Trigonal MgCuNiF6 from first principles

The starting structure is that of LiCaAlF6 (P-31c), with Al replaced by Ni, Li replaced by Cu, and Ca replaced by Mg.

Method
VASP relaxed the atoms and the lattice in PBE+U, with PBE PAW potentials (F, Mg, Ni_pv, Cu), a 520 eV cutoff, Gaussian smearing of 0.05 eV, U = 6.2 eV on Ni d and 5×5×3 k-points along the computed cell's own vectors. r2SCAN was run once at that geometry, with no U, from the same starting spins. The spins are collinear and spin–orbit coupling is left out, so no moment has an orbital part. An atom's moment is the part within a sphere round it, so the atoms' moments needn't add up to the cell's. In a test, such moments on V to Ni lay typically 0.2 to 0.4 μB from measured ordered moments. In a test, a search of spin orders like the one below ended with antiparallel spins for three in four known antiferromagnets, and with parallel ones for seven in eight ferromagnets.

Computing times, on virtual CPUs of a shared Intel Xeon server
Method | k-points | Work | Runs | Total CPU time
PBE+U (VASP) | 5×5×3 | 1 cell of 18 atoms, relaxed | 10 | 6 h
r2SCAN (VASP) | 5×5×3 | 1 cell of 18 atoms, fixed geometry | 1 | 32 min
A total includes any relaxation, mostly from another method's geometry, and further runs for band edges, spin states, other properties or references, whose cells and meshes can differ.

A machine-learned potential finds that the relaxed structure, once disturbed, distorts and gains about 10 meV per atom or more. In a metal, r2SCAN tends to overstate moments. The PBE+U formation energy is against the pure elements, each relaxed by the same method but with no U on Ni. It includes the fitted corrections of Wang et al. (2021) that the Materials Project uses: −0.462 eV for each F and −2.541 eV for each Ni. In a test on known compounds, such values lay typically 0.05 eV per atom from measured enthalpies, and over 0.18 in one case of ten. It doesn't show whether the crystal is stable against other compounds.

Structure
The crystal is trigonal (P-31c). Its 18-atom cell in extended XYZ format, in Å:
18
Lattice="5.1209 0 0 -2.5604 4.4348 0 0 0 9.0072" pbc="T T T"
F 1.687 0.014 1.15
F 1.704 2.981 5.654
F -0.873 4.42 5.654
F -0.831 1.468 5.654
F 3.391 2.967 3.353
F 4.265 1.454 1.15
F 1.729 2.967 1.15
F 3.434 0.014 3.353
F -1.704 2.981 7.857
F 0.856 1.454 3.353
F 0.873 4.42 7.857
F 0.831 1.468 7.857
Mg 0 0 0
Mg 0 0 4.504
Ni 2.56 1.478 2.252
Ni 0 2.957 6.755
Cu 0 2.957 2.252
Cu 2.56 1.478 6.755

Spin moments in μB, in the same order of atoms:
PBE+U: 0.06 0.06 0.06 0.06 0.06 0.06 0.06 0.06 0.06 0.06 0.06 0.06 0.00 0.00 1.84 1.84 0.75 0.75
r2SCAN: 0.07 0.07 0.07 0.07 0.07 0.07 0.07 0.07 0.07 0.07 0.07 0.07 0.00 0.00 1.78 1.78 0.77 0.77

Results
Property | Method and value
Net spin moment of the 18-atom cell | PBE+U gives 6.00 μB, r2SCAN gives 6.00 μB
Formation energy | PBE+U gives −2.613 eV/atom
Volume | PBE+U gives 11.36 Å³ per atom

In PBE+U the state given has parallel spins, and no gap or one of under 0.1 eV. Its spins started with sizes of 1 μB on Ni and 1 μB on Cu. The crystal was first relaxed from a start with parallel spins, and two other patterns of signs were then tried at that geometry. The first state is the one given. The nearest other had antiparallel spins that don't cancel, with a net moment of 2.00 μB for this cell, and lay 2 meV per atom of Cu or Ni above it. So small a difference leaves the true order open. The relaxation kept the symmetry of the atoms and their starting spins. Any distortions of under 0.02 Å were then averaged out.